Relaxed structures: Pt2Si3

Films of Pt2Si3 with (11-20) faces were cut to different thicknesses. Each has the bulk's composition, and bare surfaces. The in-plane lattice was held at the bulk's, and all atoms relaxed.

The (11-20) surface of Pt2Si3 (P63/mmc), 3.9 Å film, relaxed in PBE (VASP):
20
Lattice="12.0919 0 0 0 6.8217 0 0 0 14.9719" pbc="T T F"
Si 0.713 1.142 6.476
Si 5.333 1.142 6.476
Si 6.759 5.68 6.476
Si 11.379 5.68 6.476
Pt 7.691 1.053 6.637
Pt 10.447 1.053 6.637
Pt 1.645 5.769 6.637
Pt 4.401 5.769 6.637
Si 9.069 3.01 7.002
Si 3.023 3.811 7.002
Si 3.023 0.4 7.97
Si 9.069 6.421 7.97
Pt 1.645 2.358 8.335
Pt 4.401 2.358 8.335
Pt 7.691 4.464 8.335
Pt 10.447 4.464 8.335
Si 6.759 2.269 8.496
Si 11.379 2.269 8.496
Si 0.713 4.553 8.496
Si 5.333 4.553 8.496

The (11-20) surface of Pt2Si3 (P63/mmc), 5.9 Å film, relaxed in PBE (VASP):
30
Lattice="12.0919 0 0 0 6.8217 0 0 0 16.9439" pbc="T T F"
Si 0.748 1.136 6.488
Si 5.298 1.136 6.488
Si 6.794 5.686 6.488
Si 11.344 5.686 6.488
Pt 7.705 1.072 6.651
Pt 10.433 1.072 6.651
Si 9.069 3.157 6.737
Si 3.023 3.665 6.737
Pt 1.659 5.75 6.651
Pt 4.387 5.75 6.651
Si 3.023 0.098 8.472
Si 6.782 2.226 8.472
Si 11.356 2.226 8.472
Pt 1.661 2.355 8.472
Pt 4.385 2.355 8.472
Pt 7.707 4.467 8.472
Pt 10.431 4.467 8.472
Si 0.736 4.596 8.472
Si 5.31 4.596 8.472
Si 9.069 6.723 8.472
Si 9.069 3.157 10.207
Si 3.023 3.665 10.207
Pt 7.705 1.072 10.293
Pt 10.433 1.072 10.293
Pt 1.659 5.75 10.293
Pt 4.387 5.75 10.293
Si 0.748 1.136 10.456
Si 5.298 1.136 10.456
Si 6.794 5.686 10.456
Si 11.344 5.686 10.456

The (11-20) surface of Pt2Si3 (P63/mmc), 7.9 Å film, relaxed in PBE (VASP):
40
Lattice="12.0919 0 0 0 6.8217 0 0 0 18.9158" pbc="T T F"
Si 0.74 1.133 6.495
Si 5.306 1.133 6.495
Si 6.786 5.688 6.495
Si 11.352 5.688 6.495
Pt 7.691 1.086 6.664
Pt 10.447 1.086 6.664
Pt 1.645 5.736 6.664
Pt 4.401 5.736 6.664
Si 9.069 3.149 6.754
Si 3.023 3.673 6.754
Si 3.023 0.08 8.416
Si 9.069 6.742 8.416
Si 6.814 2.246 8.506
Si 11.324 2.246 8.506
Pt 1.664 2.335 8.468
Pt 4.382 2.335 8.468
Pt 7.71 4.487 8.468
Pt 10.428 4.487 8.468
Si 0.768 4.575 8.506
Si 5.278 4.575 8.506
Pt 7.71 1.076 10.448
Pt 10.428 1.076 10.448
Si 0.768 1.164 10.409
Si 5.278 1.164 10.409
Pt 1.664 5.746 10.448
Pt 4.382 5.746 10.448
Si 6.814 5.657 10.409
Si 11.324 5.657 10.409
Si 9.069 3.331 10.5
Si 3.023 3.491 10.5
Si 3.023 0.262 12.162
Si 9.069 6.56 12.162
Pt 1.645 2.325 12.252
Pt 4.401 2.325 12.252
Pt 7.691 4.497 12.252
Pt 10.447 4.497 12.252
Si 6.786 2.278 12.421
Si 11.352 2.278 12.421
Si 0.74 4.544 12.421
Si 5.306 4.544 12.421
